Relaxed structures: LaCuO2

In LaCuO2, a fraction x of the O atoms was replaced by S. Every composition used one cell of 16 atoms with 8 of these sites, and the atoms and the lattice relaxed.

LaCuO2 (R-3m), relaxed in PBEsol (VASP):
{"group": "R-3m", "cell": {"a": 3.819, "c": 16.807}, "sites": [["Cu", "3b", 0, 0, 0.5], ["La", "3a", 0, 0, 0], ["O", "6c", 0, 0, 0.3932]]}

LaCuO2 (R-3m), relaxed in LDA+U (GPAW):
{"group": "R-3m", "cell": {"a": 3.785, "c": 16.715}, "sites": [["Cu", "3b", 0, 0, 0.5], ["La", "3a", 0, 0, 0], ["O", "6c", 0, 0, 0.3935]]}

LaCuSO (R3m), relaxed in PBEsol (VASP):
{"group": "R3m", "cell": {"a": 4.014, "c": 18.955}, "sites": [["Cu", "3a", 0, 0, 0.4889], ["La", "3a", 0, 0, 0.0199], ["O", "3a", 0, 0, 0.3928], ["S", "3a", 0, 0, 0.5984]]}

LaCuSO (R3m), relaxed in LDA+U (GPAW):
{"group": "R3m", "cell": {"a": 3.975, "c": 18.877}, "sites": [["Cu", "3a", 0, 0, 0.489], ["La", "3a", 0, 0, 0.0197], ["O", "3a", 0, 0, 0.393], ["S", "3a", 0, 0, 0.5983]]}

LaCuSO (R3m), relaxed in r2SCAN (VASP):
{"group": "R3m", "cell": {"a": 4.05, "c": 19.123}, "sites": [["Cu", "3a", 0, 0, 0.511], ["La", "3a", 0, 0, 0.9804], ["O", "3a", 0, 0, 0.6066], ["S", "3a", 0, 0, 0.4019]]}

LaCuS2 (R-3m), relaxed in PBEsol (VASP):
{"group": "R-3m", "cell": {"a": 4.385, "c": 20.685}, "sites": [["Cu", "3b", 0, 0, 0.5], ["La", "3a", 0, 0, 0], ["S", "6c", 0, 0, 0.3985]]}
